Crystal record: Rb4Cl3Br (Pmmm)

This crystal was derived from Cs4Cl3Br (Pmmm; itself made from CsCl by substitution) by replacing Cs by Rb.

VASP relaxed the cell in LDA, with PBE PAW potentials (Cl, Br, Rb_sv), a 450 eV cutoff, Gaussian smearing of 0.02 eV. That geometry also served for the hybrid HSE06@PBE (GPAW) and r2SCAN (VASP). A copy was also relaxed with the machine-learned potential MACE-MPA-0.

Computing times, on virtual CPUs of a shared server
Method | k-points | One run
LDA (VASP) | 6×4×2 | not given
r2SCAN (VASP) | 6×4×2 | not given
HSE06@PBE (GPAW) | 3×3×1 | 74 s on 2 CPUs
MACE-MPA-0 | n/a | under 1 s on 1 CPU
One run is the wall time to compute the 8-atom cell from scratch, at fixed geometry with those k-points, plus any analysis of its bands, orbitals and charges, which differs between methods.

The formation energy's elemental references include the Br2 molecule.

The crystal is orthorhombic (Pmmm). Its primitive cell in fractional coordinates:
a, b, c = 3.84, 5.437, 10.835 Å; α, β, γ = 90°, 90°, 90°
Cl 0.5 0.5 0.7468
Cl 0.5 0 0.5
Cl 0.5 0.5 0.2532
Br 0.5 0 0
Rb 0 0 0.7423
Rb 0 0.5 0.5
Rb 0 0 0.2577
Rb 0 0.5 0

Property | Method and value
Band gap (eV) | LDA gives 4.46, HSE06@PBE gives 6.04, r2SCAN gives 5.68
Formation energy (eV/atom) | LDA gives −2.077, MACE-MPA-0 gives −1.948
Volume per atom (Å³) | LDA gives 28.28, MACE-MPA-0 gives 33.13
Bulk modulus (GPa) | MACE-MPA-0 gives 15
Harmonic-mean electron mass (m_e) | LDA gives 0.326
Harmonic-mean hole mass (m_e) | LDA gives 0.98

In LDA the gap is direct; the valence edge is mainly Br p; the conduction edge is mainly Rb s and Cl s.

At 0 K, MACE-MPA-0 finds no imaginary vibration in a supercell of 64 atoms.